Computed properties of MgZn2F6 (P-31m)

The starting structure is a calculated one, made by putting other elements into a structure from the Materials Project or the Crystallography Open Database and relaxing it with the learned potential PET-OMat.

Method
GPAW relaxed the cell in PBEsol, with GPAW's PBE PAW data sets, plane waves to 650 eV, Gaussian smearing of 0.1 eV. That geometry also served for the hybrid HSE06 (VASP) and r2SCAN+SOC (VASP). A copy was also relaxed with the machine-learned potential CHGNet 0.3.0.

Computing times, on virtual CPUs of a shared Intel Xeon server
Method | k-points | One run
PBEsol (GPAW) | 7×7×7 | 2 min on 2 CPUs
r2SCAN (VASP) | 7×7×7 | not given
r2SCAN+SOC (VASP) | 7×7×7 | not given
mTASK (VASP) | 7×7×7 | not given
DD-r2SCANH (VASP) | 4×4×4 | not given
HSE06 (VASP) | 4×4×4 | not given
RPA@r2SCAN (VASP) | n/a | not given
HSE06+BSE (VASP) | 6×6×6 | not given
CHGNet 0.3.0 | n/a | under 1 s on 1 CPU
One run is the wall time to compute the 9-atom cell from scratch, at fixed geometry with those k-points, plus any analysis of its bands, orbitals and charges, which differs between methods. One run of DD-r2SCANH (VASP) leaves out the run for its permittivity. The time of a method with +BSE in its name includes its semilocal bands and screening, but not the run whose gap it borrows. The RPA's time for a cell covers about twenty starts of its program, on the primitive cell and several k-meshes, which count as one run.

Structure
data_MgZn2F6
_symmetry_space_group_name_H-M 'P-31m'
_symmetry_Int_Tables_number 162
_cell_length_a 5.108
_cell_length_b 5.108
_cell_length_c 4.454
_cell_angle_alpha 90
_cell_angle_beta 90
_cell_angle_gamma 120
loop_
_atom_site_label
_atom_site_fract_x
_atom_site_fract_y
_atom_site_fract_z
F1 0 0.3285 0.2547
Mg1 0 0 0
Zn1 0.3333 0.6667 0.5

Mg has 6 F at 2.03 Å; Zn has 6 F at 2.03 Å.

Properties
Property | Method and value
Band gap (eV) | PBEsol gives 4.34, HSE06 gives 6.95, r2SCAN+SOC gives 5.22
Formation energy (eV/atom) | PBEsol gives −2.670
Volume per atom (Å³) | PBEsol gives 11.18, CHGNet 0.3.0 gives 11.76
Bulk modulus (GPa) | PBEsol gives 101, CHGNet 0.3.0 gives 92
Harmonic-mean electron mass (m_e) | r2SCAN+SOC gives 0.499
Harmonic-mean hole mass (m_e) | r2SCAN+SOC gives 2.26

In PBEsol the gap is indirect; the valence edge is mainly F p and Zn d; the conduction edge is mainly Zn s and F s. The hybrid DD-r2SCANH in the program VASP disagrees on the band gap, giving 10.27 eV. Excitons were added by the Bethe-Salpeter equation (HSE06+BSE, in VASP), on r2SCAN bands moved rigidly to the gap of HSE06. In tests, such excitons' binding energies lay 10 to 90% above those of published calculations. The ions are held still. In a polar crystal their screening weakens the real binding, at times severalfold if it is well under 1 eV. The equation's k-mesh and limited bands can put its refractive index 5% off, or 10% near the absorption edge. HSE06's gap is often 1 to 3 eV too narrow in a wide-gap crystal, and about 1 eV in a thin film, which puts the excitons too low by as much, and an index up to 15% too high. In HSE06+BSE, the lowest direct exciton's binding energy is 1.87 eV, the lowest bright exciton's energy is 5.79 eV and the mean refractive index at 589 nm is 1.50. The binding energy counts from the smallest direct gap, and that exciton is dark or weak.

Stability
At 0 K, PBEsol in the program Quantum ESPRESSO finds no imaginary vibration at the zone centre. The RPA's numerical error is about 5 meV per atom in a crystal with a clear gap and 15 in one without, or at times three times that, so it doesn't resolve smaller differences. In RPA@r2SCAN (VASP), at the PBEsol geometry and so with some strain energy, this crystal's formation energy from the elements is −2.953 eV/atom.